Relaxed structures: TiPdAlAs

Films of TiPdAlAs with (100) faces were cut to different thicknesses. Each has the bulk's composition, and bare surfaces. Indices refer to the conventional cell of the ordered crystal (Pmn21). The in-plane lattice was held at the bulk's, and all atoms relaxed.

The (100) surface of TiPdAlAs (Pmn21), 3.6 Å film, relaxed in PBE (VASP):
8
Lattice="5.8242 0 0 0 6.5433 0 0 0 14.7939" pbc="T T F"
Al 3.368 6.194 6.427
As 0.663 3.661 6.453
Ti 4.462 2.063 6.724
Pd 1.462 1.168 6.99
Pd 4.362 4.44 7.804
Ti 1.362 5.335 8.07
As 5.161 0.39 8.341
Al 2.456 2.923 8.367

The (100) surface of TiPdAlAs (Pmn21), 5.4 Å film, relaxed in PBE (VASP):
12
Lattice="5.8242 0 0 0 6.5433 0 0 0 16.5879" pbc="T T F"
As 0.999 3.58 6.089
Pd 1.438 1.107 6.321
Al 3.426 6.416 6.873
Ti 4.703 2.484 6.954
As 5.62 0.511 8.294
Al 2.116 2.348 8.294
Pd 3.54 4.415 8.294
Ti 0.829 4.812 8.294
Ti 4.703 2.484 9.634
Al 3.426 6.416 9.715
Pd 1.438 1.107 10.267
As 0.999 3.58 10.499

The (100) surface of TiPdAlAs (Pmn21), 9.0 Å film, relaxed in PBE (VASP):
20
Lattice="5.8242 0 0 0 6.5433 0 0 0 20.1757" pbc="T T F"
As 0.597 3.717 6.441
Al 3.437 6.181 6.538
Pd 1.538 1.244 6.723
Ti 4.35 2.182 6.688
Pd 4.303 4.429 8.085
Ti 1.386 5.325 8.206
As 5.337 0.472 8.274
Al 2.309 2.803 8.414
Pd 1.612 1.034 10.088
Ti 4.39 2.067 10.088
As 0.509 3.769 10.088
Al 3.511 5.86 10.088
Al 2.309 2.803 11.762
As 5.337 0.472 11.902
Ti 1.386 5.325 11.97
Pd 4.303 4.429 12.091
Pd 1.538 1.244 13.453
Ti 4.35 2.182 13.487
Al 3.437 6.181 13.638
As 0.597 3.717 13.735
